Relaxed structures: Si2GeSn

Biaxial strain was applied to Si2GeSn in the (0001) plane. Positive strain is tensile. Indices refer to the conventional cell of the ordered crystal (P3m1). The atoms and the rest of the lattice relaxed, so that the only stress is the imposed one.

Si2GeSn (P3m1), unstable to distortion according to a learned potential, relaxed in r2SCAN (our DFT code):
{"group": "P3m1", "cell": {"a": 4.03, "c": 13.603}, "sites": [["Ge", "1a", 0, 0, 0.101], ["Ge", "1a", 0, 0, 0.9195], ["Si", "1a", 0, 0, 0.3821], ["Si", "1b", "1/3", "2/3", 0.1563], ["Si", "1b", "1/3", "2/3", 0.331], ["Si", "1c", "2/3", "1/3", 0.8641], ["Sn", "1a", 0, 0, 0.572], ["Sn", "1c", "2/3", "1/3", 0.6741]]}

Si2GeSn (P3m1), unstable to distortion according to a learned potential, relaxed in PBEsol (VASP):
{"group": "P3m1", "cell": {"a": 4.001, "c": 13.633}, "sites": [["Ge", "1a", 0, 0, 0.1017], ["Ge", "1a", 0, 0, 0.9205], ["Si", "1a", 0, 0, 0.38], ["Si", "1b", "1/3", "2/3", 0.1566], ["Si", "1b", "1/3", "2/3", 0.3302], ["Si", "1c", "2/3", "1/3", 0.8652], ["Sn", "1a", 0, 0, 0.5696], ["Sn", "1c", "2/3", "1/3", 0.6762]]}

Si2GeSn (P3m1), unstable to distortion according to a learned potential, relaxed in rVV10 (our DFT code):
{"group": "P3m1", "cell": {"a": 4.067, "c": 13.922}, "sites": [["Ge", "1a", 0, 0, 0.1018], ["Ge", "1a", 0, 0, 0.9204], ["Si", "1a", 0, 0, 0.3801], ["Si", "1b", "1/3", "2/3", 0.1577], ["Si", "1b", "1/3", "2/3", 0.3298], ["Si", "1c", "2/3", "1/3", 0.8649], ["Sn", "1a", 0, 0, 0.5693], ["Sn", "1c", "2/3", "1/3", 0.676]]}

Si2GeSn (P3m1), unstable to distortion according to a learned potential, relaxed in LDA (CP2K):
{"group": "P3m1", "cell": {"a": 3.977, "c": 13.379}, "sites": [["Ge", "1a", 0, 0, 0.1007], ["Ge", "1a", 0, 0, 0.9189], ["Si", "1a", 0, 0, 0.3831], ["Si", "1b", "1/3", "2/3", 0.1561], ["Si", "1b", "1/3", "2/3", 0.3318], ["Si", "1c", "2/3", "1/3", 0.8632], ["Sn", "1a", 0, 0, 0.5734], ["Sn", "1c", "2/3", "1/3", 0.6728]]}

Si2GeSn (P3m1), -1.5% biaxial strain in the (0001) plane, relaxed in r2SCAN (our DFT code):
{"group": "P3m1", "cell": {"a": 3.969, "c": 13.732}, "sites": [["Ge", "1a", 0, 0, 0.1005], ["Ge", "1a", 0, 0, 0.9205], ["Si", "1a", 0, 0, 0.3816], ["Si", "1b", "1/3", "2/3", 0.1571], ["Si", "1b", "1/3", "2/3", 0.3297], ["Si", "1c", "2/3", "1/3", 0.8642], ["Sn", "1a", 0, 0, 0.57], ["Sn", "1c", "2/3", "1/3", 0.6763]]}

Si2GeSn (P3m1), -1.5% biaxial strain in the (0001) plane, relaxed in PBEsol (VASP):
{"group": "P3m1", "cell": {"a": 3.941, "c": 13.774}, "sites": [["Ge", "1a", 0, 0, 0.1008], ["Ge", "1a", 0, 0, 0.9213], ["Si", "1a", 0, 0, 0.3804], ["Si", "1b", "1/3", "2/3", 0.1574], ["Si", "1b", "1/3", "2/3", 0.329], ["Si", "1c", "2/3", "1/3", 0.8648], ["Sn", "1a", 0, 0, 0.5682], ["Sn", "1c", "2/3", "1/3", 0.678]]}

Si2GeSn (P3m1), -1.5% biaxial strain in the (0001) plane, relaxed in rVV10 (our DFT code):
{"group": "P3m1", "cell": {"a": 4.006, "c": 14.058}, "sites": [["Ge", "1a", 0, 0, 0.1012], ["Ge", "1a", 0, 0, 0.9214], ["Si", "1a", 0, 0, 0.38], ["Si", "1b", "1/3", "2/3", 0.1583], ["Si", "1b", "1/3", "2/3", 0.3286], ["Si", "1c", "2/3", "1/3", 0.8649], ["Sn", "1a", 0, 0, 0.5679], ["Sn", "1c", "2/3", "1/3", 0.6778]]}

Si2GeSn (P3m1), -1.5% biaxial strain in the (0001) plane, relaxed in LDA (CP2K):
{"group": "P3m1", "cell": {"a": 3.918, "c": 13.508}, "sites": [["Ge", "1a", 0, 0, 0.1002], ["Ge", "1a", 0, 0, 0.9198], ["Si", "1a", 0, 0, 0.3828], ["Si", "1b", "1/3", "2/3", 0.1568], ["Si", "1b", "1/3", "2/3", 0.3305], ["Si", "1c", "2/3", "1/3", 0.8632], ["Sn", "1a", 0, 0, 0.5716], ["Sn", "1c", "2/3", "1/3", 0.675]]}

Si2GeSn (P3m1), -3% biaxial strain in the (0001) plane, relaxed in r2SCAN (our DFT code):
{"group": "P3m1", "cell": {"a": 3.909, "c": 13.885}, "sites": [["Ge", "1a", 0, 0, 0.0998], ["Ge", "1a", 0, 0, 0.9216], ["Si", "1a", 0, 0, 0.3814], ["Si", "1b", "1/3", "2/3", 0.1577], ["Si", "1b", "1/3", "2/3", 0.3281], ["Si", "1c", "2/3", "1/3", 0.8643], ["Sn", "1a", 0, 0, 0.5683], ["Sn", "1c", "2/3", "1/3", 0.6786]]}

Si2GeSn (P3m1), -3% biaxial strain in the (0001) plane, relaxed in PBEsol (VASP):
{"group": "P3m1", "cell": {"a": 3.881, "c": 13.953}, "sites": [["Ge", "1a", 0, 0, 0.0998], ["Ge", "1a", 0, 0, 0.9225], ["Si", "1a", 0, 0, 0.3805], ["Si", "1b", "1/3", "2/3", 0.1581], ["Si", "1b", "1/3", "2/3", 0.3273], ["Si", "1c", "2/3", "1/3", 0.8648], ["Sn", "1a", 0, 0, 0.5665], ["Sn", "1c", "2/3", "1/3", 0.6805]]}

Si2GeSn (P3m1), -3% biaxial strain in the (0001) plane, relaxed in rVV10 (our DFT code):
{"group": "P3m1", "cell": {"a": 3.945, "c": 14.25}, "sites": [["Ge", "1a", 0, 0, 0.1006], ["Ge", "1a", 0, 0, 0.9229], ["Si", "1a", 0, 0, 0.3793], ["Si", "1b", "1/3", "2/3", 0.1588], ["Si", "1b", "1/3", "2/3", 0.3267], ["Si", "1c", "2/3", "1/3", 0.8655], ["Sn", "1a", 0, 0, 0.5657], ["Sn", "1c", "2/3", "1/3", 0.6805]]}

Si2GeSn (P3m1), -3% biaxial strain in the (0001) plane, relaxed in LDA (CP2K):
{"group": "P3m1", "cell": {"a": 3.858, "c": 13.657}, "sites": [["Ge", "1a", 0, 0, 0.0995], ["Ge", "1a", 0, 0, 0.9209], ["Si", "1a", 0, 0, 0.3827], ["Si", "1b", "1/3", "2/3", 0.1575], ["Si", "1b", "1/3", "2/3", 0.329], ["Si", "1c", "2/3", "1/3", 0.8632], ["Sn", "1a", 0, 0, 0.57], ["Sn", "1c", "2/3", "1/3", 0.6773]]}

Si2GeSn (P3m1), -4.5% biaxial strain in the (0001) plane, relaxed in r2SCAN (our DFT code):
{"group": "P3m1", "cell": {"a": 3.849, "c": 14.023}, "sites": [["Ge", "1a", 0, 0, 0.0991], ["Ge", "1a", 0, 0, 0.9226], ["Si", "1a", 0, 0, 0.3815], ["Si", "1b", "1/3", "2/3", 0.1583], ["Si", "1b", "1/3", "2/3", 0.3268], ["Si", "1c", "2/3", "1/3", 0.8642], ["Sn", "1a", 0, 0, 0.5669], ["Sn", "1c", "2/3", "1/3", 0.6806]]}

Si2GeSn (P3m1), -4.5% biaxial strain in the (0001) plane, relaxed in PBEsol (VASP):
{"group": "P3m1", "cell": {"a": 3.821, "c": 14.299}, "sites": [["Ge", "1a", 0, 0, 0.0992], ["Ge", "1a", 0, 0, 0.926], ["Si", "1a", 0, 0, 0.3772], ["Si", "1b", "1/3", "2/3", 0.1582], ["Si", "1b", "1/3", "2/3", 0.3232], ["Si", "1c", "2/3", "1/3", 0.8676], ["Sn", "1a", 0, 0, 0.5621], ["Sn", "1c", "2/3", "1/3", 0.6865]]}

Si2GeSn (P3m1), -4.5% biaxial strain in the (0001) plane, relaxed in rVV10 (our DFT code) (doubtful: it relaxed to a cell whose proportions differ from the given one's by over 8%):
{"group": "P3m1", "cell": {"a": 3.884, "c": 15.453}, "sites": [["Ge", "1a", 0, 0, 0.1012], ["Ge", "1a", 0, 0, 0.9379], ["Si", "1a", 0, 0, 0.3622], ["Si", "1b", "1/3", "2/3", 0.1566], ["Si", "1b", "1/3", "2/3", 0.3122], ["Si", "1c", "2/3", "1/3", 0.8832], ["Sn", "1a", 0, 0, 0.5407], ["Sn", "1c", "2/3", "1/3", 0.706]]}

Si2GeSn (P3m1), -4.5% biaxial strain in the (0001) plane, relaxed in LDA (CP2K):
{"group": "P3m1", "cell": {"a": 3.798, "c": 13.811}, "sites": [["Ge", "1a", 0, 0, 0.0986], ["Ge", "1a", 0, 0, 0.9221], ["Si", "1a", 0, 0, 0.3827], ["Si", "1b", "1/3", "2/3", 0.1581], ["Si", "1b", "1/3", "2/3", 0.3274], ["Si", "1c", "2/3", "1/3", 0.8632], ["Sn", "1a", 0, 0, 0.5683], ["Sn", "1c", "2/3", "1/3", 0.6796]]}

Si2GeSn (P3m1), -4.5% biaxial strain in the (0001) plane, other dimensions held, relaxed in r2SCAN (our DFT code):
{"group": "P3m1", "cell": {"a": 3.849, "c": 13.603}, "sites": [["Ge", "1a", 0, 0, 0.0999], ["Ge", "1a", 0, 0, 0.9217], ["Si", "1a", 0, 0, 0.3809], ["Si", "1b", "1/3", "2/3", 0.1574], ["Si", "1b", "1/3", "2/3", 0.3284], ["Si", "1c", "2/3", "1/3", 0.8648], ["Sn", "1a", 0, 0, 0.5676], ["Sn", "1c", "2/3", "1/3", 0.6794]]}

Si2GeSn (P3m1), -4.5% biaxial strain in the (0001) plane, other dimensions held, relaxed in PBEsol (VASP):
{"group": "P3m1", "cell": {"a": 3.821, "c": 13.633}, "sites": [["Ge", "1a", 0, 0, 0.0999], ["Ge", "1a", 0, 0, 0.9224], ["Si", "1a", 0, 0, 0.3802], ["Si", "1b", "1/3", "2/3", 0.1578], ["Si", "1b", "1/3", "2/3", 0.3278], ["Si", "1c", "2/3", "1/3", 0.8651], ["Sn", "1a", 0, 0, 0.5659], ["Sn", "1c", "2/3", "1/3", 0.6809]]}

Si2GeSn (P3m1), -4.5% biaxial strain in the (0001) plane, other dimensions held, relaxed in rVV10 (our DFT code):
{"group": "P3m1", "cell": {"a": 3.884, "c": 13.92}, "sites": [["Ge", "1a", 0, 0, 0.1005], ["Ge", "1a", 0, 0, 0.9226], ["Si", "1a", 0, 0, 0.3794], ["Si", "1b", "1/3", "2/3", 0.1587], ["Si", "1b", "1/3", "2/3", 0.3273], ["Si", "1c", "2/3", "1/3", 0.8653], ["Sn", "1a", 0, 0, 0.5654], ["Sn", "1c", "2/3", "1/3", 0.6809]]}

Si2GeSn (P3m1), -4.5% biaxial strain in the (0001) plane, other dimensions held, relaxed in LDA (CP2K):
{"group": "P3m1", "cell": {"a": 3.798, "c": 13.379}, "sites": [["Ge", "1a", 0, 0, 0.0995], ["Ge", "1a", 0, 0, 0.921], ["Si", "1a", 0, 0, 0.3822], ["Si", "1b", "1/3", "2/3", 0.1572], ["Si", "1b", "1/3", "2/3", 0.3292], ["Si", "1c", "2/3", "1/3", 0.8637], ["Sn", "1a", 0, 0, 0.5692], ["Sn", "1c", "2/3", "1/3", 0.6779]]}
